NiCd4 (I4/mmm)

NiCd4 was derived from AuGa4 (Aea2; itself made from AuSn4 by substitution) by replacing Au by Ni, then replacing Ga by Cd.

We optimised the atoms and lattice with plane-wave PBEsol in our DFT code, keeping the symmetry. For comparison we relaxed it with the machine-learned potential PET-OMat-S, r2SCAN (our DFT code) and PBE (GPAW).

Computing times, on virtual CPUs of a shared Intel Xeon (Granite Rapids) server
Method | k-points | One run
PBEsol (our DFT code) | 11×11×11 | 1.8 min on 1 CPU
PBE (GPAW) | 11×11×11 | not given
r2SCAN (our DFT code) | 11×11×11 | 81 s on 1 CPU
PET-OMat-S | n/a | under 1 s on 1 CPU
One run is the wall time to compute the 5-atom cell from scratch, at fixed geometry with those k-points, plus any analysis of its bands, orbitals and charges, which differs between methods.

A machine-learned potential finds that this structure, once disturbed, distorts and gains at least 61 meV per atom. The density of states is a broadened average over interpolated bands, and can be 20% or more from the value at the Fermi level itself. The properties listed below are for a state with no moment on Ni.

The crystal is tetragonal, I4/mmm (No. 139), with a = 4.248 Å, c = 11.800 Å. Its sites are Cd 8g (0, 1/2, 0.1286); Ni 2a (0, 0, 0).

Property | PBEsol | PET-OMat-S | r2SCAN | PBE
Formation energy (eV/atom) | 0.152 | 0.086 | 0.136 | 0.108
Volume per atom (Å³) | 21.29 | 22.90 | 21.94 | 22.77
Density of states at E_F (states/eV per atom) | 0.47 | n/a | 0.45 | 0.48
Highest phonon at Γ (cm⁻¹) | 201 | 189 | 193 | n/a

It has no band gap in PBEsol.

At 0 K, PBEsol finds it unstable against strain, though PBEsol in the program VASP finds no imaginary vibration at the zone centre. In PBEsol it is unstable against its elements.